Crystal record: Li3Ni3TiO8 (C2/c)

The starting structure is Materials Project mp-1303223.

VASP relaxed the atoms and the lattice in PBE+U, with PBE PAW potentials (Li_sv, O, Ti_pv, Ni_pv), a 520 eV cutoff, Gaussian smearing of 0.05 eV, U = 6.2 eV on Ni d and 5×5×3 k-points along the computed cell's own vectors. r2SCAN was run once at that geometry, with no U, from the same starting spins. The spins are collinear and spin–orbit coupling is left out, so no moment has an orbital part. An atom's moment is the part within a sphere round it, so the atoms' moments needn't add up to the cell's. In a test, such moments on V to Ni lay typically 0.2 to 0.4 μB from measured ordered moments. In a test, a search of spin orders like the one below ended with antiparallel spins for three in four known antiferromagnets, and with parallel ones for seven in eight ferromagnets.

Computing times, on virtual CPUs of a shared server
Method | k-points | Work | Runs | Total CPU time
PBE+U (VASP) | 5×5×3 | 1 cell of 30 atoms, relaxed | 8 | 14 h
r2SCAN (VASP) | 5×5×3 | 1 cell of 30 atoms, fixed geometry | 1 | 2.5 h
A total includes any relaxation, mostly from another method's geometry, and further runs for band edges, spin states, other properties or references, whose cells and meshes can differ.

The PBE+U formation energy is against the pure elements, each relaxed by the same method but with no U on Ni. It includes the fitted corrections of Wang et al. (2021) that the Materials Project uses: −0.687 eV for each O and −2.541 eV for each Ni. In a test on known compounds, such values lay typically 0.05 eV per atom from measured enthalpies, and over 0.18 in one case of ten. It doesn't show whether the crystal is stable against other compounds.

The crystal is monoclinic, C2/c (No. 15), with a = 10.345 Å, b = 5.740 Å, c = 10.222 Å, β = 111.3°. These and the sites are of the conventional cell, and the computed one has 30 atoms.

Element | Site | Position | Spin moment in PBE+U (μB) | Spin moment in r2SCAN (μB)
Li | 4d | 1/4, 3/4, 0 | 0.00 | 0.00
Li | 8f | 0.2467, 0.0006, 0.2478 | 0.00 | 0.00
O | 8f | 0.1106, 0.2364, 0.6250 | −0.03 | 0.03
O | 8f | 0.1023, 0.2399, 0.1309 | −0.04 | 0.04
O | 8f | 0.1122, 0.4884, 0.3592 | 0.02 | 0.05
O | 8f | 0.1137, 0.0081, 0.3630 | 0.05 | 0.09
Ti | 4e | 0, 0.7486, 1/4 | 0.02 | 0.00
Ni | 4e | 0, 0.2448, 1/4 | 0.01 | −0.04
Ni | 4b | 0, 1/2, 0 | 1.75 | 1.63
Ni | 4a | 0, 0, 0 | 1.25 | 0.93

Property | Method and value
Net spin moment of the 30-atom cell | PBE+U gives 6.00 μB, r2SCAN gives 6.00 μB
Formation energy | PBE+U gives −1.907 eV/atom
Volume | PBE+U gives 9.42 Å³ per atom

In PBE+U the state given has parallel spins, and a gap at the computed k-points. Its spins started with sizes of 0.6 μB on Ti and 3 μB on Ni. The crystal was first relaxed from a start with parallel spins, and two other patterns of signs were then tried at that geometry. The first state is the one given. The nearest other had antiparallel spins that cancel, and lay 6 meV per atom of Ni above it. So small a difference leaves the true order open. The relaxation kept the symmetry of the atoms and their starting spins. Any distortions of under 0.02 Å were then averaged out.